Relaxed structures: Ga2AlN3

In Ga2AlN3, one Al atom in 4 (site 1 of 2) was replaced by Si, Ge or Cd. All runs used one cell of 24 atoms, in which the atoms and the lattice relaxed.

Si substituting for Al (site 1 of 2) in Ga2AlN3 (R3), 1 in 4, relaxed in PBE (VASP):
24
Lattice="-5.5329 0 0 2.7664 -4.7916 0 0 3.1944 10.3782" pbc="T T T"
Ga 0 -3.194 0.01
N -2.766 -1.597 1.931
N 0 0 1.863
N 0 -3.194 1.987
Ga -1.861 -3.219 2.586
Ga 0.909 -1.571 2.586
Ga -1.815 -0.002 2.586
N 0.735 -1.513 4.613
N -1.678 0.12 4.613
N -4.59 1.393 4.613
Ga -2.766 -1.597 5.169
Si 0 0 5.205
Al -2.766 1.597 5.202
N 0 0 7.008
N -2.766 -1.597 7.141
N -2.766 1.597 7.093
Ga 0.92 -1.61 7.778
Ga -1.854 0.008 7.778
Ga -4.599 1.602 7.778
N 0.936 -1.636 9.755
N -1.885 0.008 9.755
N -4.584 1.628 9.755
Al -2.766 -1.597 10.336
Al -2.766 1.597 10.371

Ge substituting for Al (site 1 of 2) in Ga2AlN3 (R3), 1 in 4, relaxed in PBE (VASP):
24
Lattice="-5.5566 0 0 2.7783 -4.8121 0 0 3.2081 10.4744" pbc="T T T"
Al -2.778 -1.604 0
N -2.778 -1.604 1.923
N 0 0 1.904
N 0 -3.208 1.955
Ga -1.856 -3.213 2.576
Ga 0.923 -1.598 2.576
Ga -1.846 -0.001 2.576
N -1.818 -3.249 4.602
N 0.874 -1.613 4.602
N -1.834 0.05 4.602
Al -2.778 1.604 5.241
Ga -2.778 -1.604 5.251
Ge 0 0 5.255
N -2.778 1.604 7.148
N -2.778 -1.604 7.219
N 0 0 7.213
Ga 0.931 -1.631 7.881
Ga -1.878 0.01 7.881
Ga -4.609 1.621 7.881
N 0.951 -1.657 9.863
N -1.91 0.005 9.863
N -4.597 1.652 9.863
Al -2.778 -1.604 10.458
Ga 0 0 10.453

Cd substituting for Al (site 1 of 2) in Ga2AlN3 (R3), 1 in 4, relaxed in PBE (VASP):
24
Lattice="-5.5878 0 0 2.7939 -4.8392 0 0 3.2261 10.4969" pbc="T T T"
Al 0 0 0.018
N 0 -3.226 1.905
N -2.794 -1.613 1.894
N 0 0 1.953
Ga -1.848 -3.201 2.586
Ga 0.945 -1.638 2.586
Ga -1.892 0.001 2.586
N -1.721 -3.05 4.525
N 1.013 -1.824 4.525
N -2.087 0.035 4.525
Al 0 -3.226 5.246
Ga -2.794 -1.613 5.237
Cd 0 0 5.242
N -2.794 -1.613 7.228
N -2.794 1.613 7.18
N 0 0 7.475
Ga 0.941 -1.638 7.912
Ga -1.89 0.004 7.912
Ga -4.64 1.634 7.912
N 0.97 -1.677 9.904
N -1.937 -0.002 9.904
N -4.621 1.679 9.904
Ga 0 0 10.435
Al -2.794 1.613 10.489
